Relaxed structures: Li2ZnSnS4

The amount of Au in Li2ZnSnS4 was varied, by putting it in place of one Zn atom in cells of 64 and 32 atoms. In each cell the atoms and the lattice relaxed.

Li2ZnSnS4 (Pc), relaxed in HSE06:
{"group": "Pc", "cell": {"a": 6.398, "b": 6.749, "c": 10.22, "beta": 128.7}, "sites": [["Li", "2a", 0.0003, 0.1625, 0.0023], ["Li", "2a", 0.2528, 0.3341, 0.7554], ["S", "2a", 0.1184, 0.1793, 0.4993], ["S", "2a", 0.3821, 0.3273, 0.2557], ["S", "2a", 0.6251, 0.1639, 0.0096], ["S", "2a", 0.8651, 0.3428, 0.75], ["Sn", "2a", 0.4991, 0.1724, 0.5043], ["Zn", "2a", 0.7478, 0.3264, 0.2526]]}

Li2ZnSnS4 (Pc), relaxed in PBEsol:
{"group": "Pc", "cell": {"a": 6.35, "b": 6.692, "c": 10.149, "beta": 128.69}, "sites": [["Li", "2a", 0.2536, 0.3345, 0.756], ["Li", "2a", 0.9998, 0.1626, 0.0016], ["S", "2a", 0.1138, 0.1802, 0.499], ["S", "2a", 0.3812, 0.3281, 0.2529], ["S", "2a", 0.6272, 0.1681, 0.0105], ["S", "2a", 0.8687, 0.3452, 0.7523], ["Sn", "2a", 0.499, 0.1723, 0.5043], ["Zn", "2a", 0.7475, 0.3263, 0.2526]]}

Li2ZnSnS4 (Pc), relaxed in r2SCAN+rVV10:
{"group": "Pc", "cell": {"a": 6.363, "b": 6.7, "c": 10.154, "beta": 128.77}, "sites": [["Li", "2a", 0.2529, 0.3343, 0.7557], ["Li", "2a", 0.9997, 0.1635, 0.0019], ["S", "2a", 0.1155, 0.179, 0.4992], ["S", "2a", 0.3813, 0.3281, 0.2537], ["S", "2a", 0.6266, 0.1672, 0.0099], ["S", "2a", 0.8684, 0.3439, 0.7519], ["Sn", "2a", 0.4988, 0.1718, 0.5043], ["Zn", "2a", 0.7474, 0.3269, 0.2527]]}

Au substituting for Zn in Li2ZnSnS4 (Pc), 12.5% Au, spin-polarized, relaxed in HSE06:
64
Lattice="6.4748 6.8014 -7.9858 6.4179 -6.7693 -8.0039 -6.3439 6.7475 -7.9052" pbc="T T T"
S 5.783 5.69 -19.991
Li 3.335 5.682 -19.905
Zn 3.331 2.211 -17.955
S 5.692 2.252 -17.983
Li 6.596 4.531 -17.962
S 2.571 4.453 -17.91
Zn 3.341 8.984 -17.927
Au 9.985 1.926 -17.735
S 8.717 1.006 -15.983
S 2.533 1.088 -16.031
Li 6.296 1.09 -15.952
Sn 3.344 5.61 -15.952
S 2.58 7.885 -15.985
S 5.746 5.589 -15.943
Li 0.131 7.876 -15.91
S -0.681 2.329 -13.951
Li 3.264 2.26 -13.99
Li 9.674 2.311 -14.05
S 5.711 2.381 -13.956
S 2.484 4.555 -13.978
Zn 6.552 4.591 -13.988
Zn 0.119 4.565 -13.941
S -0.574 9.099 -13.888
Li 3.329 9.054 -13.934
Zn 0.138 11.355 -13.915
S 5.708 -1.062 -12.078
S 5.779 5.707 -12.054
Sn 0.077 1.16 -11.99
Sn 6.488 1.204 -12.019
S 8.894 1.245 -11.996
S -0.645 5.659 -11.994
Li 3.253 -1.108 -11.918
S 2.48 1.212 -11.95
Li -3.088 5.622 -11.91
Li 3.328 5.636 -11.95
Sn 0.152 7.923 -11.917
S 2.569 7.922 -11.881
S 5.778 -4.425 -10.186
Li 6.481 -2.119 -10.044
S -0.773 2.212 -10.013
Zn 3.278 2.193 -9.977
S 5.643 2.238 -10.029
S 2.512 4.428 -9.958
Li 0.067 4.488 -9.982
Li 6.455 4.538 -10.004
S 2.541 -2.314 -9.923
S -3.915 4.415 -9.914
Li 6.419 -5.633 -8.067
S 5.675 -1.16 -7.975
Sn 3.261 -1.131 -8.016
Li 0.066 1.097 -8.013
S 2.513 1.153 -8.019
Sn -3.144 5.571 -7.961
Sn 3.237 5.551 -7.973
S 5.645 5.619 -7.967
S -0.743 5.535 -7.948
S 2.429 -2.198 -6.025
S -0.697 2.323 -6.02
Li 3.329 2.262 -6.022
S -3.978 4.548 -5.965
S 2.433 4.517 -5.975
Zn 0.07 4.557 -5.977
Sn 0.139 1.15 -4.108
S 2.534 1.19 -4.017

Au substituting for Zn in Li2ZnSnS4 (Pc), 12.5% Au, spin-polarized, relaxed in PBEsol:
64
Lattice="6.4361 6.7387 -7.9253 6.3549 -6.6992 -7.9566 -6.2878 6.662 -7.8504" pbc="T T T"
Li 3.323 5.608 -19.773
S 5.75 5.584 -19.85
S 5.63 2.216 -17.864
Zn 3.307 2.169 -17.847
S 2.557 4.382 -17.812
Li 6.547 4.446 -17.837
Zn 3.327 8.879 -17.807
Au 9.93 1.982 -17.57
S 8.624 1.048 -15.86
S 2.492 1.092 -15.942
S 2.563 7.819 -15.884
Li 6.224 1.08 -15.846
Sn 3.329 5.537 -15.843
S 5.742 5.519 -15.834
Li 0.142 7.79 -15.795
Li 9.612 2.282 -13.968
Li 3.232 2.209 -13.903
S -0.677 2.303 -13.873
S 5.655 2.383 -13.879
S 2.464 4.48 -13.863
Zn 6.508 4.555 -13.883
Zn 0.134 4.498 -13.838
Li 3.295 8.939 -13.832
S -0.578 9.013 -13.822
Zn 0.146 11.228 -13.823
S 5.653 -1.08 -12.012
S 5.73 5.634 -11.97
Sn 0.077 1.128 -11.906
S 2.492 1.177 -11.856
Sn 6.44 1.194 -11.944
S 8.854 1.242 -11.914
S -0.651 5.556 -11.925
Li 3.301 5.587 -11.874
Sn 0.176 7.822 -11.855
Li 3.231 -1.131 -11.844
Li -3.063 5.546 -11.813
S 2.581 7.849 -11.792
S 5.74 -4.341 -10.093
Li 6.449 -2.067 -9.98
S -0.782 2.184 -9.926
Zn 3.259 2.173 -9.913
S 5.59 2.219 -9.942
S -3.901 4.335 -9.866
Li 0.07 4.431 -9.923
S 2.489 4.373 -9.914
Li 6.399 4.496 -9.932
S 2.535 -2.349 -9.844
Li 6.335 -5.566 -8.019
Li 0.051 1.079 -7.952
S 2.475 1.164 -7.978
S 5.662 -1.15 -7.912
Sn 3.244 -1.118 -7.935
Sn -3.12 5.496 -7.909
S -0.708 5.466 -7.897
Sn 3.21 5.516 -7.925
S 5.629 5.571 -7.906
S 2.394 -2.191 -5.951
Li 3.302 2.248 -5.993
S -0.711 2.317 -5.998
S -3.961 4.478 -5.904
Zn 0.078 4.508 -5.943
S 2.405 4.474 -5.917
Sn 0.135 1.147 -4.079
S 2.541 1.186 -3.995

Au substituting for Zn in Li2ZnSnS4 (Pc), 12.5% Au, spin-polarized, relaxed in r2SCAN:
64
Lattice="6.476 6.7881 -7.9791 6.4132 -6.7471 -7.9942 -6.3386 6.7288 -7.898" pbc="T T T"
S 5.787 5.667 -19.977
Li 3.341 5.667 -19.884
S 5.679 2.249 -17.965
Zn 3.336 2.208 -17.941
S 2.576 4.434 -17.899
Li 6.595 4.515 -17.945
Zn 3.346 8.965 -17.912
Au 10.023 1.912 -17.678
S 8.705 1.022 -15.95
S 2.534 1.102 -16.026
S 2.582 7.881 -15.981
Li 6.287 1.098 -15.935
Sn 3.347 5.599 -15.937
S 5.757 5.577 -15.921
Li 0.135 7.865 -15.894
Li 3.261 2.259 -13.977
Li 9.676 2.313 -14.035
S 2.473 4.548 -13.959
Zn 6.552 4.588 -13.974
S -0.679 2.336 -13.942
S 5.707 2.397 -13.947
Zn 0.123 4.555 -13.927
Li 3.325 9.034 -13.921
S -0.575 9.091 -13.886
Zn 0.143 11.327 -13.905
S 5.706 -1.063 -12.077
Sn 0.079 1.159 -11.977
Sn 6.488 1.209 -12.01
S 8.9 1.252 -11.977
S -0.644 5.633 -11.993
S 5.777 5.689 -12.049
Li 3.257 -1.11 -11.909
S 2.49 1.215 -11.928
Li -3.082 5.599 -11.897
Li 3.325 5.632 -11.939
Sn 0.161 7.903 -11.915
S 2.577 7.92 -11.867
S 5.79 -4.398 -10.163
Li 6.487 -2.096 -10.035
S -0.786 2.208 -9.997
Zn 3.279 2.194 -9.969
S 5.629 2.236 -10.014
S 2.513 4.413 -9.955
Li 0.07 4.476 -9.975
Li 6.451 4.53 -9.995
S 2.544 -2.324 -9.917
S -3.916 4.391 -9.912
Li 6.414 -5.61 -8.054
S 5.68 -1.156 -7.959
Sn 3.26 -1.126 -8.009
Li 0.064 1.102 -8.003
S 2.509 1.166 -8.022
Sn 3.237 5.54 -7.962
Sn -3.141 5.554 -7.956
S 5.653 5.606 -7.951
S -0.732 5.516 -7.935
S 2.413 -2.19 -6.015
S -0.701 2.331 -6.017
Li 3.329 2.259 -6.019
S -3.989 4.537 -5.955
Zn 0.074 4.546 -5.974
S 2.42 4.504 -5.961
Sn 0.146 1.148 -4.106
S 2.548 1.19 -4.01

Au substituting for Zn in Li2ZnSnS4 (Pc), 12.5% Au, spin-polarized, relaxed in r2SCAN+rVV10:
64
Lattice="6.4495 6.7546 -7.9265 6.3805 -6.7101 -7.9437 -6.3041 6.6894 -7.8443" pbc="T T T"
Li 3.333 5.635 -19.755
S 5.759 5.626 -19.838
Zn 3.324 2.198 -17.826
S 5.658 2.246 -17.843
S 2.563 4.415 -17.792
Li 6.57 4.488 -17.827
Zn 3.337 8.92 -17.794
Au 9.985 1.927 -17.545
S 2.515 1.103 -15.917
S 2.569 7.848 -15.868
S 8.65 1.032 -15.837
Li 6.249 1.095 -15.831
Sn 3.339 5.571 -15.83
S 5.746 5.554 -15.824
Li 0.143 7.824 -15.788
Li 9.635 2.295 -13.951
Li 3.247 2.239 -13.887
S -0.68 2.317 -13.862
S 5.672 2.386 -13.865
S 2.471 4.513 -13.857
Zn 6.527 4.564 -13.88
Zn 0.13 4.523 -13.834
S -0.574 9.038 -13.805
Li 3.313 8.981 -13.824
Zn 0.149 11.263 -13.815
S 5.67 -1.064 -11.995
S 5.744 5.654 -11.963
Sn 0.08 1.146 -11.9
S 2.489 1.195 -11.855
Sn 6.459 1.202 -11.932
S 8.869 1.242 -11.907
S -0.644 5.593 -11.908
Li 3.314 5.602 -11.861
Li 3.243 -1.114 -11.831
Li -3.061 5.563 -11.812
Sn 0.173 7.857 -11.837
S 2.581 7.874 -11.79
S 5.774 -4.357 -10.09
Li 6.463 -2.073 -9.972
S 2.532 -2.326 -9.855
S -0.776 2.203 -9.924
Zn 3.267 2.185 -9.905
S 5.608 2.233 -9.939
S -3.906 4.368 -9.855
S 2.497 4.395 -9.9
Li 0.075 4.453 -9.911
Li 6.421 4.511 -9.927
Li 6.377 -5.573 -8.009
Sn 3.248 -1.119 -7.95
Li 0.063 1.097 -7.95
S 2.488 1.165 -7.966
S 5.664 -1.143 -7.913
Sn -3.124 5.524 -7.902
S -0.719 5.49 -7.891
Sn 3.222 5.52 -7.911
S 5.635 5.59 -7.905
S 2.407 -2.19 -5.962
Li 3.318 2.246 -5.983
S -0.707 2.316 -5.988
S -3.964 4.501 -5.905
Zn 0.078 4.518 -5.936
S 2.416 4.474 -5.913
Sn 0.145 1.141 -4.08
S 2.545 1.177 -3.992

Au substituting for Zn in Li2ZnSnS4 (Pc), 25% Au, spin-polarized, relaxed in HSE06:
32
Lattice="-6.5195 6.8018 0.0243 6.3575 6.6481 0.0501 6.4084 -0.1217 -8.0106" pbc="T T T"
Sn 3.136 5.529 -7.979
Li 6.492 0.907 -7.937
S 5.482 12.091 -7.922
Li 3.204 2.201 -6.026
S 5.622 2.155 -6.022
Zn 6.355 4.386 -6.049
S 8.72 4.413 -6.039
S 2.302 4.461 -6.01
Li 3.101 8.929 -5.992
S 5.575 8.882 -5.951
Zn 6.294 11.126 -5.933
S 5.572 5.463 -4.101
S -0.853 5.561 -4.052
S 2.441 1.129 -4.002
Li 3.108 5.636 -4.006
Sn 6.398 7.703 -4.033
Sn -0.053 7.842 -4.036
S 2.315 7.904 -4.007
Li 3.057 12.27 -3.966
S -0.949 8.877 -2.055
Zn 3.218 2.158 -2.037
Li -0.039 4.429 -2.024
S 2.427 4.396 -1.97
S 5.681 8.67 -1.953
Li -0.275 11.181 -1.998
Au 3.371 9.168 -1.88
S 2.153 11.205 -1.859
S -0.866 5.518 0
Sn 3.198 5.552 -0.007
Li -0.078 7.841 -0.025
S 2.427 7.844 -0.013
S -4.015 7.925 -0.023

Au substituting for Zn in Li2ZnSnS4 (Pc), 25% Au, spin-polarized, relaxed in PBEsol:
32
Lattice="-6.4793 6.7387 0.0206 6.2835 6.5531 0.0131 6.3725 -0.1127 -7.9992" pbc="T T T"
Li 6.452 0.899 -7.929
S 5.44 11.941 -7.929
Zn 6.303 4.33 -6.066
S 5.564 2.133 -6.041
Li 3.17 2.199 -6.004
S 8.63 4.34 -6.028
S 2.277 4.441 -5.986
S 5.524 8.783 -5.99
Li 3.091 8.853 -6.033
Zn 6.231 10.998 -5.965
S 5.508 5.361 -4.139
S -0.836 5.479 -4.055
Sn 6.352 7.605 -4.062
S 2.476 1.12 -3.986
Li 3.083 5.582 -3.987
Sn -0.071 7.777 -4.042
S 2.323 7.862 -4.035
Li 3.019 12.104 -3.978
Zn 3.198 2.142 -2.039
S 2.386 4.337 -1.988
Li -0.065 4.358 -2.031
S 5.584 8.536 -1.978
S -0.956 8.787 -2.039
Au 3.284 9.03 -1.988
Li -0.326 11.081 -2.028
S 2.081 11.066 -1.93
S -4.002 7.874 -0.053
S -0.845 5.438 -0.013
Sn 3.141 5.501 -0.004
Sn -3.26 5.587 0.014
Li -0.071 7.744 -0.033
S 2.38 7.789 -0.02

Au substituting for Zn in Li2ZnSnS4 (Pc), 25% Au, spin-polarized, relaxed in r2SCAN:
32
Lattice="-6.519 6.7912 0.0273 6.353 6.6338 0.0453 6.4108 -0.1224 -8.0029" pbc="T T T"
Sn 3.139 5.525 -7.969
Li 6.5 0.901 -7.92
S 5.483 12.06 -7.907
Li 3.2 2.195 -6.027
S 5.617 2.158 -6.026
Zn 6.354 4.371 -6.046
S 8.702 4.398 -6.028
S 2.29 4.452 -6.002
Li 3.103 8.917 -5.981
S 5.573 8.874 -5.954
Zn 6.293 11.104 -5.931
S 5.567 5.439 -4.112
S -0.85 5.536 -4.055
S 2.456 1.128 -3.991
Li 3.106 5.621 -4.001
Sn 6.402 7.683 -4.038
Sn -0.052 7.826 -4.034
S 2.32 7.895 -3.99
Li 3.059 12.238 -3.964
Zn 3.22 2.153 -2.037
Li -0.038 4.417 -2.022
S 2.426 4.372 -1.976
S -0.962 8.857 -2.049
Li -0.291 11.16 -1.998
S 5.688 8.647 -1.947
Au 3.4 9.192 -1.869
S 2.139 11.194 -1.871
S -0.858 5.503 0.007
Sn 3.189 5.54 -0.007
Li -0.079 7.829 -0.024
S 2.411 7.833 -0.024
S -4.012 7.929 -0.026

Au substituting for Zn in Li2ZnSnS4 (Pc), 25% Au, spin-polarized, relaxed in r2SCAN+rVV10:
32
Lattice="-6.4928 6.757 0.0287 6.3139 6.5875 0.0407 6.3819 -0.1265 -7.9575" pbc="T T T"
Li 6.475 0.887 -7.873
Sn 3.121 5.494 -7.925
S 5.452 11.987 -7.869
S 5.581 2.129 -6.002
Li 3.182 2.181 -5.993
Zn 6.319 4.334 -6.017
S 2.28 4.42 -5.957
S 8.659 4.36 -5.987
Li 3.088 8.868 -5.951
S 5.531 8.808 -5.933
Zn 6.252 11.028 -5.9
S 5.523 5.387 -4.089
S 2.455 1.112 -3.975
S -0.856 5.491 -4.022
Li 3.086 5.587 -3.976
Sn 6.366 7.624 -4.02
Sn -0.057 7.777 -4.007
S 2.315 7.849 -3.971
Li 3.033 12.155 -3.937
Zn 3.203 2.144 -2.028
Li -0.043 4.385 -2.011
S 2.4 4.351 -1.975
S -0.96 8.809 -2.025
Li -0.307 11.096 -1.988
S 5.659 8.587 -1.93
Au 3.379 9.144 -1.876
S 2.102 11.132 -1.874
S -0.851 5.473 -0.003
Sn 3.164 5.516 -0.007
Li -0.08 7.783 -0.022
S 2.382 7.801 -0.023
S -4.004 7.897 -0.019
